Relaxed structures: LiPd2Cu

Films of LiPd2Cu with (110) faces were cut to different thicknesses. Each has the bulk's composition, and bare surfaces. The in-plane lattice was held at the bulk's, and all atoms relaxed.

LiPd2Cu (Fm-3m), relaxed in PBEsol (SIESTA):
{"group": "Fm-3m", "cell": {"a": 5.902}, "sites": [["Cu", "4a", 0, 0, 0], ["Li", "4b", 0, 0, 0.5], ["Pd", "8c", 0.25, 0.25, 0.25]]}

The (110) surface of LiPd2Cu (Fm-3m), 4.2 Å film, relaxed in PBE (Quantum ESPRESSO):
8
Lattice="4.247 0 0 0 6.0062 0 0 0 15.1247" pbc="T T F"
Li 2.124 0 6.176
Cu 2.124 3.003 6.417
Pd 0 1.599 6.682
Pd 0 4.408 6.682
Pd 2.124 1.404 8.442
Pd 2.124 4.602 8.442
Cu 0 0 8.708
Li 0 3.003 8.949

The (110) surface of LiPd2Cu (Fm-3m), 4.2 Å film, relaxed in PBEsol (SIESTA):
8
Lattice="4.1737 0 0 0 5.9025 0 0 0 15.1247" pbc="T T F"
Li 2.087 0 6.115
Cu 2.087 2.951 6.422
Pd 0 1.576 6.715
Pd 0 4.327 6.715
Pd 2.087 1.375 8.41
Pd 2.087 4.527 8.41
Cu 0 0 8.702
Li 0 2.951 9.01

The (110) surface of LiPd2Cu (Fm-3m), 6.4 Å film, relaxed in PBE (Quantum ESPRESSO):
12
Lattice="4.247 0 0 0 6.0062 0 0 0 17.2494" pbc="T T F"
Li 2.124 0 6.286
Cu 2.124 3.003 6.512
Pd 0 1.559 6.602
Pd 0 4.448 6.602
Cu 0 0 8.625
Pd 2.124 1.452 8.625
Li 0 3.003 8.625
Pd 2.124 4.554 8.625
Pd 0 1.559 10.647
Pd 0 4.448 10.647
Cu 2.124 3.003 10.738
Li 2.124 0 10.964

The (110) surface of LiPd2Cu (Fm-3m), 6.4 Å film, relaxed in PBEsol (SIESTA):
12
Lattice="4.1737 0 0 0 5.9025 0 0 0 17.2494" pbc="T T F"
Li 2.087 0 6.244
Pd 0 1.53 6.645
Cu 2.087 2.951 6.561
Pd 0 4.372 6.645
Cu 0 0 8.625
Pd 2.087 1.416 8.625
Li 0 2.951 8.625
Pd 2.087 4.486 8.625
Pd 0 1.53 10.604
Pd 0 4.372 10.604
Cu 2.087 2.951 10.688
Li 2.087 0 11.005

The (110) surface of LiPd2Cu (Fm-3m), 8.5 Å film, relaxed in PBE (Quantum ESPRESSO):
16
Lattice="4.247 0 0 0 6.0062 0 0 0 19.3741" pbc="T T F"
Li 2.124 0 6.23
Cu 2.124 3.003 6.447
Pd 0 1.555 6.634
Pd 0 4.451 6.634
Pd 2.124 1.474 8.559
Pd 2.124 4.532 8.559
Cu 0 0 8.692
Li 0 3.003 8.709
Li 2.124 0 10.665
Cu 2.124 3.003 10.683
Pd 0 1.529 10.815
Pd 0 4.477 10.815
Pd 2.124 1.448 12.74
Pd 2.124 4.558 12.74
Cu 0 0 12.928
Li 0 3.003 13.144

The (110) surface of LiPd2Cu (Fm-3m), 8.5 Å film, relaxed in PBEsol (SIESTA):
16
Lattice="4.1737 0 0 0 5.9025 0 0 0 19.3741" pbc="T T F"
Li 2.087 0 6.192
Cu 2.087 2.951 6.501
Pd 0 1.524 6.702
Pd 0 4.379 6.702
Pd 2.087 1.443 8.563
Pd 2.087 4.46 8.563
Cu 0 0 8.731
Li 0 2.951 8.738
Li 2.087 0 10.636
Cu 2.087 2.951 10.643
Pd 0 1.508 10.811
Pd 0 4.394 10.811
Pd 2.087 1.428 12.672
Pd 2.087 4.475 12.672
Cu 0 0 12.873
Li 0 2.951 13.182

The (110) surface of LiPd2Cu (Fm-3m), 10.6 Å film, relaxed in PBE (Quantum ESPRESSO):
20
Lattice="4.247 0 0 0 6.0062 0 0 0 21.4989" pbc="T T F"
Li 2.124 0 6.262
Cu 2.124 3.003 6.471
Pd 0 1.563 6.614
Pd 0 4.443 6.614
Cu 0 0 8.637
Pd 2.124 1.481 8.596
Pd 2.124 4.525 8.596
Li 0 3.003 8.677
Li 2.124 0 10.749
Pd 0 1.501 10.749
Cu 2.124 3.003 10.749
Pd 0 4.505 10.749
Li 0 3.003 12.822
Cu 0 0 12.862
Pd 2.124 1.481 12.903
Pd 2.124 4.525 12.903
Pd 0 1.563 14.884
Pd 0 4.443 14.884
Cu 2.124 3.003 15.028
Li 2.124 0 15.237

The (110) surface of LiPd2Cu (Fm-3m), 10.6 Å film, relaxed in PBEsol (SIESTA):
20
Lattice="4.1737 0 0 0 5.9025 0 0 0 21.4989" pbc="T T F"
Li 2.087 0 6.261
Cu 2.087 2.951 6.553
Pd 0 1.536 6.699
Pd 0 4.367 6.699
Pd 2.087 1.451 8.632
Pd 2.087 4.452 8.632
Cu 0 0 8.68
Li 0 2.951 8.72
Li 2.087 0 10.749
Pd 0 1.476 10.749
Cu 2.087 2.951 10.749
Pd 0 4.427 10.749
Cu 0 0 12.819
Li 0 2.951 12.778
Pd 2.087 1.451 12.867
Pd 2.087 4.452 12.867
Pd 0 1.536 14.8
Pd 0 4.367 14.8
Cu 2.087 2.951 14.946
Li 2.087 0 15.238
